Computed properties of Hf2NbCN2 (Immm)

Hf2NbCN2 was modelled from Ti2NbCN2 (Immm; itself made from TiN by substitution) by replacing Ti by Hf.

Method
Structure relaxed by PBEsol in the program VASP. Relaxed separately: the machine-learned potential PET-MAD-S 1.6.

Computing times, on virtual CPUs of a shared server
Method | k-points | One run
PBEsol (VASP) | 13×13×13 | 4.8 min on 2 CPUs
r2SCAN+rVV10 (VASP) | 13×13×13 | 5.7 min on 6 CPUs
PET-MAD-S 1.6 | n/a | 1.1 s on 1 CPU
One run is the wall time to compute the 6-atom cell from scratch, at fixed geometry with those k-points, plus any analysis of its bands, orbitals and charges, which differs between methods.

The density of states is a broadened average over interpolated bands, and can be 20% or more from the value at the Fermi level itself. The formation energy's elemental references include diamond-cubic C.

Properties
Property | Method and value
Formation energy (eV/atom) | PBEsol gives −1.508, PET-MAD-S 1.6 gives −1.505
Volume per atom (Å³) | PBEsol gives 11.30, PET-MAD-S 1.6 gives 11.64
Bulk modulus (GPa) | PET-MAD-S 1.6 gives 223
Density of states at E_F (states/eV per atom) | PBEsol gives 0.31

It has no band gap in PBEsol, and the states at the Fermi level are mainly Nb d and Hf d.

Stability
At 0 K, PET-MAD-S 1.6 finds it unstable, with imaginary vibration in a supercell of 24 atoms (down to 127i cm⁻¹).

Structure
The crystal is orthorhombic (Immm). Its primitive cell in extended XYZ format, in Å:
6
Lattice="-3.1816 0 0 0 4.4466 0 1.5908 -2.2233 -4.7944" pbc="T T T"
C -1.591 0 0
N -1.591 0 -3.165
N 0 2.223 -1.629
Hf -1.591 2.223 -3.222
Hf 0 0 -1.572
Nb -1.591 2.223 0